Relaxed structures: ScIn2N3

Films of ScIn2N3 with (010) faces were cut to different thicknesses. Each has the bulk's composition, and bare surfaces. The in-plane lattice was held at the bulk's, and all atoms relaxed.

ScIn2N3 (Immm), relaxed in HSE06:
{"group": "Immm", "cell": {"a": 3.252, "b": 4.626, "c": 9.667}, "sites": [["In", "4i", 0, 0, 0.167], ["N", "2b", 0, 0.5, 0.5], ["N", "4j", 0, 0.5, 0.1617], ["Sc", "2c", 0, 0, 0.5]]}

ScIn2N3 (Immm), relaxed in r2SCAN+rVV10+SOC:
{"group": "Immm", "cell": {"a": 3.255, "b": 4.63, "c": 9.667}, "sites": [["In", "4i", 0, 0, 0.167], ["N", "2b", 0, 0.5, 0.5], ["N", "4j", 0, 0.5, 0.1617], ["Sc", "2c", 0, 0, 0.5]]}

The (010) surface of ScIn2N3 (Immm), 4.6 Å film, relaxed in HSE06:
12
Lattice="3.2526 0 0 0 9.6648 0 0 0 15.3183" pbc="T T F"
N 0 1.563 6.488
In 1.626 3.184 6.522
N 0 4.832 6.539
In 1.626 6.48 6.522
N 0 8.101 6.488
Sc 1.626 0 6.598
Sc 0 4.832 8.72
N 1.626 0 8.779
In 0 1.648 8.797
N 1.626 3.269 8.83
N 1.626 6.396 8.83
In 0 8.017 8.797

The (010) surface of ScIn2N3 (Immm), 4.6 Å film, relaxed in PBEsol:
12
Lattice="3.2529 0 0 0 9.6437 0 0 0 15.3183" pbc="T T F"
N 0 1.546 6.486
In 1.626 3.173 6.514
N 0 4.822 6.536
In 1.626 6.471 6.514
N 0 8.098 6.486
Sc 1.626 0 6.603
Sc 0 4.822 8.715
N 1.626 0 8.782
In 0 1.649 8.804
N 1.626 3.276 8.832
N 1.626 6.368 8.832
In 0 7.995 8.804

The (010) surface of ScIn2N3 (Immm), 4.6 Å film, relaxed in r2SCAN:
12
Lattice="3.2624 0 0 0 9.6921 0 0 0 15.3183" pbc="T T F"
N 0 1.565 6.487
In 1.631 3.192 6.511
N 0 4.846 6.541
In 1.631 6.5 6.511
N 0 8.127 6.487
Sc 1.631 0 6.59
Sc 0 4.846 8.728
N 1.631 0 8.778
In 0 1.654 8.807
N 1.631 3.281 8.831
N 1.631 6.411 8.831
In 0 8.038 8.807

The (010) surface of ScIn2N3 (Immm), 4.6 Å film, relaxed in r2SCAN+rVV10+SOC:
12
Lattice="3.2553 0 0 0 9.6641 0 0 0 15.3183" pbc="T T F"
N 0 1.561 6.488
In 1.628 3.184 6.512
N 0 4.832 6.542
In 1.628 6.481 6.512
N 0 8.103 6.488
Sc 1.628 0 6.588
Sc 0 4.832 8.73
N 1.628 0 8.777
In 0 1.649 8.806
N 1.628 3.271 8.83
N 1.628 6.393 8.83
In 0 8.016 8.806

The (010) surface of ScIn2N3 (Immm), 7.0 Å film, relaxed in HSE06:
18
Lattice="3.2526 0 0 0 9.6648 0 0 0 17.6367" pbc="T T F"
N 0 1.565 6.517
In 1.626 3.21 6.502
N 0 4.832 6.501
In 1.626 6.455 6.502
N 0 8.1 6.517
Sc 1.626 0 6.641
N 1.626 0 8.818
In 0 1.663 8.818
N 1.626 3.29 8.818
Sc 0 4.832 8.818
N 1.626 6.374 8.818
In 0 8.002 8.818
Sc 1.626 0 10.996
N 0 1.565 11.119
In 1.626 3.21 11.135
N 0 4.832 11.136
In 1.626 6.455 11.135
N 0 8.1 11.119

The (010) surface of ScIn2N3 (Immm), 7.0 Å film, relaxed in PBEsol:
18
Lattice="3.2529 0 0 0 9.6437 0 0 0 17.6367" pbc="T T F"
N 0 1.55 6.511
In 1.626 3.198 6.489
N 0 4.822 6.504
In 1.626 6.445 6.489
N 0 8.094 6.511
Sc 1.626 0 6.649
N 1.626 0 8.818
In 0 1.665 8.818
N 1.626 3.292 8.818
Sc 0 4.822 8.818
N 1.626 6.351 8.818
In 0 7.979 8.818
Sc 1.626 0 10.988
N 0 1.55 11.126
In 1.626 3.198 11.147
N 0 4.822 11.133
In 1.626 6.445 11.147
N 0 8.094 11.126

The (010) surface of ScIn2N3 (Immm), 7.0 Å film, relaxed in r2SCAN:
18
Lattice="3.2624 0 0 0 9.6921 0 0 0 17.6367" pbc="T T F"
N 0 1.567 6.511
In 1.631 3.218 6.487
N 0 4.846 6.499
In 1.631 6.474 6.487
N 0 8.125 6.511
Sc 1.631 0 6.632
N 1.631 0 8.818
In 0 1.669 8.818
N 1.631 3.3 8.818
Sc 0 4.846 8.818
N 1.631 6.392 8.818
In 0 8.023 8.818
Sc 1.631 0 11.005
N 0 1.567 11.126
In 1.631 3.218 11.15
N 0 4.846 11.138
In 1.631 6.474 11.15
N 0 8.125 11.126

The (010) surface of ScIn2N3 (Immm), 7.0 Å film, relaxed in r2SCAN+rVV10+SOC:
18
Lattice="3.2553 0 0 0 9.6641 0 0 0 17.6367" pbc="T T F"
N 0 1.563 6.513
In 1.628 3.209 6.491
N 0 4.832 6.503
In 1.628 6.456 6.491
N 0 8.101 6.513
Sc 1.628 0 6.631
N 1.628 0 8.818
In 0 1.663 8.818
N 1.628 3.289 8.818
Sc 0 4.832 8.818
N 1.628 6.375 8.818
In 0 8.001 8.818
Sc 1.628 0 11.006
N 0 1.563 11.124
In 1.628 3.209 11.146
N 0 4.832 11.134
In 1.628 6.456 11.146
N 0 8.101 11.124

The (010) surface of ScIn2N3 (Immm), 9.3 Å film, relaxed in HSE06:
24
Lattice="3.2526 0 0 0 9.6648 0 0 0 19.955" pbc="T T F"
N 0 1.573 6.504
In 1.626 3.204 6.513
N 0 4.832 6.537
In 1.626 6.461 6.513
N 0 8.092 6.504
Sc 1.626 0 6.622
N 1.626 0 8.788
In 0 1.633 8.812
N 1.626 3.281 8.838
Sc 0 4.832 8.821
N 1.626 6.384 8.838
In 0 8.032 8.812
Sc 1.626 0 11.134
N 0 1.552 11.117
In 1.626 3.2 11.144
In 1.626 6.465 11.144
N 0 8.113 11.117
N 0 4.832 11.167
Sc 0 4.832 13.333
N 1.626 0 13.418
In 0 1.628 13.442
In 0 8.036 13.442
N 1.626 3.26 13.451
N 1.626 6.405 13.451

The (010) surface of ScIn2N3 (Immm), 9.3 Å film, relaxed in PBEsol:
24
Lattice="3.2529 0 0 0 9.6437 0 0 0 19.955" pbc="T T F"
N 0 1.557 6.494
In 1.626 3.193 6.497
N 0 4.822 6.539
In 1.626 6.451 6.497
N 0 8.087 6.494
Sc 1.626 0 6.625
N 1.626 0 8.788
In 0 1.633 8.807
N 1.626 3.281 8.835
Sc 0 4.822 8.821
N 1.626 6.362 8.835
In 0 8.011 8.807
Sc 1.626 0 11.134
N 0 1.54 11.12
In 1.626 3.189 11.148
In 1.626 6.455 11.148
N 0 8.103 11.12
N 0 4.822 11.167
Sc 0 4.822 13.33
N 1.626 0 13.416
In 0 1.629 13.458
N 1.626 3.265 13.462
N 1.626 6.379 13.462
In 0 8.015 13.458

The (010) surface of ScIn2N3 (Immm), 9.3 Å film, relaxed in r2SCAN:
24
Lattice="3.2624 0 0 0 9.6921 0 0 0 19.955" pbc="T T F"
N 0 1.575 6.494
In 1.631 3.212 6.494
N 0 4.846 6.532
In 1.631 6.481 6.494
N 0 8.117 6.494
Sc 1.631 0 6.608
N 1.631 0 8.781
In 0 1.637 8.808
N 1.631 3.29 8.833
Sc 0 4.846 8.816
N 1.631 6.402 8.833
In 0 8.055 8.808
Sc 1.631 0 11.139
N 0 1.556 11.122
In 1.631 3.209 11.147
In 1.631 6.484 11.147
N 0 8.136 11.122
N 0 4.846 11.174
Sc 0 4.846 13.347
N 1.631 0 13.423
In 0 1.634 13.461
N 1.631 3.271 13.461
N 1.631 6.421 13.461
In 0 8.058 13.461

The (010) surface of ScIn2N3 (Immm), 9.3 Å film, relaxed in r2SCAN+rVV10+SOC:
24
Lattice="3.2553 0 0 0 9.6641 0 0 0 19.955" pbc="T T F"
N 0 1.57 6.499
In 1.628 3.203 6.5
N 0 4.832 6.537
In 1.628 6.461 6.5
N 0 8.094 6.499
Sc 1.628 0 6.61
N 1.628 0 8.785
In 0 1.633 8.811
N 1.628 3.28 8.835
Sc 0 4.832 8.82
N 1.628 6.384 8.835
In 0 8.032 8.811
Sc 1.628 0 11.135
N 0 1.552 11.12
In 1.628 3.2 11.144
In 1.628 6.465 11.144
N 0 8.112 11.12
N 0 4.832 11.17
Sc 0 4.832 13.345
N 1.628 0 13.418
In 0 1.629 13.455
N 1.628 3.262 13.456
N 1.628 6.402 13.456
In 0 8.035 13.455

The (010) surface of ScIn2N3 (Immm), 11.6 Å film, relaxed in HSE06:
30
Lattice="3.2526 0 0 0 9.6648 0 0 0 22.2734" pbc="T T F"
N 0 1.567 6.513
In 1.626 3.205 6.512
N 0 4.832 6.527
In 1.626 6.46 6.512
N 0 8.098 6.513
Sc 1.626 0 6.634
N 1.626 0 8.817
In 0 1.637 8.818
N 1.626 3.276 8.83
Sc 0 4.832 8.824
N 1.626 6.389 8.83
In 0 8.028 8.818
Sc 1.626 0 11.137
N 0 1.558 11.137
In 1.626 3.225 11.137
N 0 4.832 11.137
In 1.626 6.44 11.137
N 0 8.106 11.137
N 1.626 3.276 13.443
Sc 0 4.832 13.449
N 1.626 6.389 13.443
N 1.626 0 13.456
In 0 1.637 13.455
In 0 8.028 13.455
Sc 1.626 0 15.639
N 0 4.832 15.747
N 0 1.567 15.76
In 1.626 3.205 15.761
In 1.626 6.46 15.761
N 0 8.098 15.76

The (010) surface of ScIn2N3 (Immm), 11.6 Å film, relaxed in PBEsol:
30
Lattice="3.2529 0 0 0 9.6437 0 0 0 22.2734" pbc="T T F"
N 0 1.551 6.501
In 1.626 3.194 6.493
N 0 4.822 6.524
In 1.626 6.45 6.493
N 0 8.093 6.501
Sc 1.626 0 6.637
N 1.626 0 8.818
In 0 1.638 8.812
N 1.626 3.278 8.823
Sc 0 4.822 8.82
N 1.626 6.366 8.823
In 0 8.006 8.812
Sc 1.626 0 11.137
N 0 1.548 11.137
In 1.626 3.215 11.137
N 0 4.822 11.137
In 1.626 6.428 11.137
N 0 8.095 11.137
N 1.626 0 13.456
In 0 1.638 13.462
N 1.626 3.278 13.45
Sc 0 4.822 13.453
N 1.626 6.366 13.45
In 0 8.006 13.462
Sc 1.626 0 15.636
N 0 4.822 15.749
N 0 1.551 15.773
In 1.626 3.194 15.78
In 1.626 6.45 15.78
N 0 8.093 15.773

The (010) surface of ScIn2N3 (Immm), 11.6 Å film, relaxed in r2SCAN:
30
Lattice="3.2624 0 0 0 9.6921 0 0 0 22.2734" pbc="T T F"
N 0 1.569 6.499
In 1.631 3.213 6.489
N 0 4.846 6.517
In 1.631 6.479 6.489
N 0 8.123 6.499
Sc 1.631 0 6.616
N 1.631 0 8.809
In 0 1.643 8.811
N 1.631 3.286 8.821
Sc 0 4.846 8.816
N 1.631 6.406 8.821
In 0 8.05 8.811
Sc 1.631 0 11.137
N 0 1.562 11.137
In 1.631 3.234 11.137
N 0 4.846 11.137
In 1.631 6.458 11.137
N 0 8.13 11.137
N 1.631 0 13.465
In 0 1.643 13.463
N 1.631 3.286 13.452
Sc 0 4.846 13.457
N 1.631 6.406 13.452
In 0 8.05 13.463
Sc 1.631 0 15.657
N 0 1.569 15.775
In 1.631 3.213 15.785
N 0 4.846 15.757
In 1.631 6.479 15.785
N 0 8.123 15.775

The (010) surface of ScIn2N3 (Immm), 11.6 Å film, relaxed in r2SCAN+rVV10+SOC:
30
Lattice="3.2553 0 0 0 9.6641 0 0 0 22.2734" pbc="T T F"
N 0 1.564 6.506
In 1.628 3.204 6.498
N 0 4.832 6.525
In 1.628 6.46 6.498
N 0 8.1 6.506
Sc 1.628 0 6.621
N 1.628 0 8.814
In 0 1.637 8.816
N 1.628 3.276 8.826
Sc 0 4.832 8.822
N 1.628 6.388 8.826
In 0 8.027 8.816
Sc 1.628 0 11.137
N 0 1.558 11.137
In 1.628 3.224 11.137
N 0 4.832 11.137
In 1.628 6.44 11.137
N 0 8.106 11.137
N 1.628 3.276 13.447
N 1.628 6.388 13.447
N 1.628 0 13.459
In 0 1.637 13.457
Sc 0 4.832 13.452
In 0 8.027 13.457
Sc 1.628 0 15.652
N 0 4.832 15.748
N 0 1.564 15.767
In 1.628 3.204 15.776
In 1.628 6.46 15.776
N 0 8.1 15.767
